Relaxed structures: PdNiGe

Films of PdNiGe with (100) faces were cut to different thicknesses. Each has the bulk's composition, and bare surfaces. Indices refer to the conventional cell of the ordered crystal (P4/nmm). The in-plane lattice was held at the bulk's, and all atoms relaxed.

The (100) surface of PdNiGe (P4/nmm), 3.6 Å film, relaxed in PBEsol (VASP):
6
Lattice="3.5834 0 0 0 6.2092 0 0 0 14.7917" pbc="T T F"
Ge 0 4.678 6.391
Ni 1.792 0.021 6.562
Pd 0 2.19 6.806
Pd 1.792 4.019 7.986
Ni 0 6.188 8.23
Ge 1.792 1.531 8.401

The (100) surface of PdNiGe (P4/nmm), 5.4 Å film, relaxed in PBEsol (VASP):
9
Lattice="3.5834 0 0 0 6.2092 0 0 0 16.5833" pbc="T T F"
Ge 0 4.688 6.456
Ni 1.792 6.165 6.581
Pd 0 2.245 6.722
Ge 1.792 1.549 8.292
Pd 1.792 4.025 8.292
Ni 0 6.194 8.292
Pd 0 2.245 9.861
Ni 1.792 6.165 10.002
Ge 0 4.688 10.127

The (100) surface of PdNiGe (P4/nmm), 7.2 Å film, relaxed in PBEsol (VASP):
12
Lattice="3.5834 0 0 0 6.2092 0 0 0 18.375" pbc="T T F"
Ge 0 4.716 6.439
Ni 1.792 6.205 6.554
Pd 0 2.257 6.758
Pd 1.792 4.024 8.243
Ge 1.792 1.55 8.305
Ni 0 6.199 8.3
Ni 1.792 0.01 10.075
Pd 0 2.185 10.132
Ge 0 4.659 10.07
Pd 1.792 3.952 11.617
Ni 0 0.004 11.821
Ge 1.792 1.493 11.936

The (100) surface of PdNiGe (P4/nmm), 9.0 Å film, relaxed in PBEsol (VASP):
15
Lattice="3.5834 0 0 0 6.2092 0 0 0 20.1667" pbc="T T F"
Ge 0 4.698 6.448
Ni 1.792 6.173 6.551
Pd 0 2.252 6.753
Ge 1.792 1.527 8.285
Pd 1.792 4.004 8.283
Ni 0 6.19 8.294
Ni 1.792 0.006 10.083
Pd 0 2.221 10.083
Ge 0 4.673 10.083
Ge 1.792 1.527 11.881
Pd 1.792 4.004 11.884
Ni 0 6.19 11.873
Pd 0 2.252 13.414
Ni 1.792 6.173 13.616
Ge 0 4.698 13.718
